Relaxed structures: Hf3Si3N8

Hydrostatic pressure was applied to Hf3Si3N8. The atoms and the lattice relaxed at each pressure.

Hf3Si3N8 (Imm2), unstable to distortion according to a learned potential, relaxed in r2SCAN (VASP):
{"group": "Imm2", "cell": {"a": 5.706, "b": 6.168, "c": 8.841}, "sites": [["Hf", "2b", 0, 0.5, 0.281], ["Hf", "4d", 0, 0.2603, 0.6298], ["N", "4c", 0.2443, 0.5, 0.5746], ["N", "4c", 0.2499, 0.5, 0.1174], ["N", "4d", 0, 0.1924, 0.3835], ["N", "4d", 0, 0.29, 0.8752], ["Si", "2a", 0, 0, 0.9833], ["Si", "4c", 0.2483, 0, 0.4122]]}

Hf3Si3N8 (Imm2), unstable to distortion according to a learned potential, relaxed in LDA (VASP):
{"group": "Imm2", "cell": {"a": 5.677, "b": 6.112, "c": 8.764}, "sites": [["Hf", "2b", 0, 0.5, 0.2806], ["Hf", "4d", 0, 0.2601, 0.6307], ["N", "4c", 0.2438, 0.5, 0.5759], ["N", "4c", 0.2493, 0.5, 0.1172], ["N", "4d", 0, 0.1931, 0.3833], ["N", "4d", 0, 0.2878, 0.8761], ["Si", "2a", 0, 0, 0.9818], ["Si", "4c", 0.2482, 0, 0.4105]]}

Hf3Si3N8 (Imm2), at 4 GPa, relaxed in r2SCAN (VASP):
{"group": "Imm2", "cell": {"a": 5.679, "b": 6.139, "c": 8.769}, "sites": [["Hf", "2a", 0, 0, 0.2816], ["Hf", "4d", 0, 0.2401, 0.6303], ["N", "4c", 0.2444, 0, 0.5752], ["N", "4c", 0.2497, 0, 0.1174], ["N", "4d", 0, 0.2108, 0.8759], ["N", "4d", 0, 0.3079, 0.3826], ["Si", "2b", 0, 0.5, 0.9829], ["Si", "4c", 0.2482, 0.5, 0.4113]]}

Hf3Si3N8 (Imm2), at 4 GPa, relaxed in LDA (VASP):
{"group": "Imm2", "cell": {"a": 5.652, "b": 6.086, "c": 8.69}, "sites": [["Hf", "2a", 0, 0, 0.281], ["Hf", "4d", 0, 0.2404, 0.6311], ["N", "4c", 0.244, 0, 0.577], ["N", "4c", 0.2491, 0, 0.117], ["N", "4d", 0, 0.213, 0.8769], ["N", "4d", 0, 0.3072, 0.3824], ["Si", "2b", 0, 0.5, 0.9817], ["Si", "4c", 0.2481, 0.5, 0.4094]]}

Hf3Si3N8 (Imm2), at 8 GPa, relaxed in r2SCAN (VASP):
{"group": "Imm2", "cell": {"a": 5.654, "b": 6.113, "c": 8.7}, "sites": [["Hf", "2a", 0, 0, 0.282], ["Hf", "4d", 0, 0.2405, 0.6307], ["N", "4c", 0.2446, 0, 0.576], ["N", "4c", 0.2494, 0, 0.1172], ["N", "4d", 0, 0.2116, 0.8766], ["N", "4d", 0, 0.3081, 0.3818], ["Si", "2b", 0, 0.5, 0.9827], ["Si", "4c", 0.2481, 0.5, 0.4104]]}

Hf3Si3N8 (Imm2), at 8 GPa, relaxed in LDA (VASP):
{"group": "Imm2", "cell": {"a": 5.628, "b": 6.062, "c": 8.618}, "sites": [["Hf", "2b", 0, 0.5, 0.2812], ["Hf", "4d", 0, 0.2592, 0.6314], ["N", "4c", 0.2443, 0.5, 0.5783], ["N", "4c", 0.2489, 0.5, 0.1167], ["N", "4d", 0, 0.1926, 0.3814], ["N", "4d", 0, 0.2862, 0.8776], ["Si", "2a", 0, 0, 0.9817], ["Si", "4c", 0.2481, 0, 0.4081]]}

Hf3Si3N8 (Imm2), at 16 GPa, relaxed in r2SCAN (VASP):
{"group": "Imm2", "cell": {"a": 5.61, "b": 6.066, "c": 8.571}, "sites": [["Hf", "2a", 0, 0, 0.2825], ["Hf", "4d", 0, 0.2412, 0.6312], ["N", "4c", 0.245, 0, 0.5781], ["N", "4c", 0.249, 0, 0.1167], ["N", "4d", 0, 0.2131, 0.878], ["N", "4d", 0, 0.3084, 0.3801], ["Si", "2b", 0, 0.5, 0.9826], ["Si", "4c", 0.248, 0.5, 0.4083]]}

Hf3Si3N8 (Imm2), at 16 GPa, relaxed in LDA (VASP):
{"group": "Imm2", "cell": {"a": 5.587, "b": 6.015, "c": 8.484}, "sites": [["Hf", "2a", 0, 0, 0.2806], ["Hf", "4d", 0, 0.2418, 0.6317], ["N", "4c", 0.2456, 0, 0.5827], ["N", "4c", 0.2485, 0, 0.1154], ["N", "4d", 0, 0.2159, 0.8791], ["N", "4d", 0, 0.3074, 0.3795], ["Si", "2b", 0, 0.5, 0.9827], ["Si", "4c", 0.2479, 0.5, 0.4049]]}
